Monoclinic KFeS2O8 from first principles

The starting structure is Crystallography Open Database 9000254.

Method
VASP relaxed the atoms and the lattice in PBE+U, with PBE PAW potentials (O, S, K_sv, Fe_pv), a 520 eV cutoff, Gaussian smearing of 0.05 eV, U = 5.3 eV on Fe d and 5×3×3 k-points along the computed cell's own vectors. r2SCAN was run once at that geometry, with no U, from the same starting spins. The spins are collinear and spin–orbit coupling is left out, so no moment has an orbital part. An atom's moment is the part within a sphere round it, so the atoms' moments needn't add up to the cell's. In a test, such moments on V to Ni lay typically 0.2 to 0.4 μB from measured ordered moments. In a test, a search of spin orders like the one below ended with antiparallel spins for three in four known antiferromagnets, and with parallel ones for seven in eight ferromagnets.

Computing times, on virtual CPUs of a shared server
Method | k-points | Work | Runs | Total CPU time
PBE+U (VASP) | 5×3×3 | 1 cell of 24 atoms, relaxed | 8 | 2.6 h
r2SCAN (VASP) | 5×3×3 | 1 cell of 24 atoms, fixed geometry | 1 | 73 min
A total includes any relaxation, mostly from another method's geometry, and further runs for band edges, spin states, other properties or references, whose cells and meshes can differ.

The PBE+U formation energy is against the pure elements, each relaxed by the same method but with no U on Fe. It includes the fitted corrections of Wang et al. (2021) that the Materials Project uses: −0.687 eV for each O and −2.256 eV for each Fe. In a test on known compounds, such values lay typically 0.05 eV per atom from measured enthalpies, and over 0.18 in one case of ten. It doesn't show whether the crystal is stable against other compounds.

Results
Property | Method and value
Net spin moment of the 24-atom cell | PBE+U gives 0.00 μB, r2SCAN gives 0.00 μB
Formation energy | PBE+U gives −2.001 eV/atom
Volume | PBE+U gives 14.58 Å³ per atom

In PBE+U the state given has antiparallel spins that cancel, and a gap at the computed k-points. Its spins started with sizes of 5 μB on Fe. The cell was doubled to hold this order. The crystal was first relaxed from a start with parallel spins, and two other patterns of signs were then tried at that geometry. The lower lay 7 meV per atom of Fe below the first state, so it was relaxed in its turn and is the one given. The first had parallel spins, with a net moment of 10.00 μB for this cell. So small a difference leaves the true order open. The relaxation kept the symmetry of the atoms and their starting spins. Any distortions of under 0.02 Å were then averaged out.

Structure
The crystal is monoclinic (C2/m). Its 24-atom cell in JSON:
{"lattice_angstrom": [[0.0, 5.2166, 0.0], [0.6352, 0.0, -8.0219], [-8.3576, 0.0, -0.0569]], "species": ["O", "O", "O", "O", "O", "O", "O", "O", "O", "O", "O", "O", "O", "O", "O", "O", "S", "S", "S", "S", "K", "K", "Fe", "Fe"], "fractional": [[0.0, 0.9324, 0.7669], [0.0, 0.0676, 0.2331], [0.0, 0.6304, 0.6898], [0.0, 0.3696, 0.3102], [0.233, 0.8207, 0.5325], [0.233, 0.1793, 0.4675], [0.767, 0.1793, 0.4675], [0.767, 0.8207, 0.5325], [0.5, 0.9324, 0.2669], [0.5, 0.0676, 0.7331], [0.5, 0.6304, 0.1898], [0.5, 0.3696, 0.8102], [0.733, 0.8207, 0.0325], [0.733, 0.1793, 0.9675], [0.267, 0.1793, 0.9675], [0.267, 0.8207, 0.0325], [0.0, 0.7981, 0.6349], [0.0, 0.2019, 0.3651], [0.5, 0.7981, 0.1349], [0.5, 0.2019, 0.8651], [0.0, 0.5, 0.0], [0.5, 0.5, 0.5], [0.0, 0.0, 0.0], [0.5, 0.0, 0.5]]}

Spin moments in μB, in the same order of atoms:
PBE+U: 0.06 0.06 −0.02 −0.02 −0.06 −0.06 −0.06 −0.06 −0.06 −0.06 0.02 0.02 0.06 0.06 0.06 0.06 0.00 0.00 0.00 0.00 0.00 0.00 4.36 −4.36
r2SCAN: 0.08 0.08 −0.02 −0.02 −0.08 −0.08 −0.08 −0.08 −0.08 −0.08 0.02 0.02 0.08 0.08 0.08 0.08 0.00 0.00 0.00 0.00 0.00 0.00 4.20 −4.20

Experiment
The measured formation enthalpy is −1.764 eV/atom at 298 K (Forray et al., 2005; it is an enthalpy at finite temperature), while PBE+U gives −2.001 eV/atom.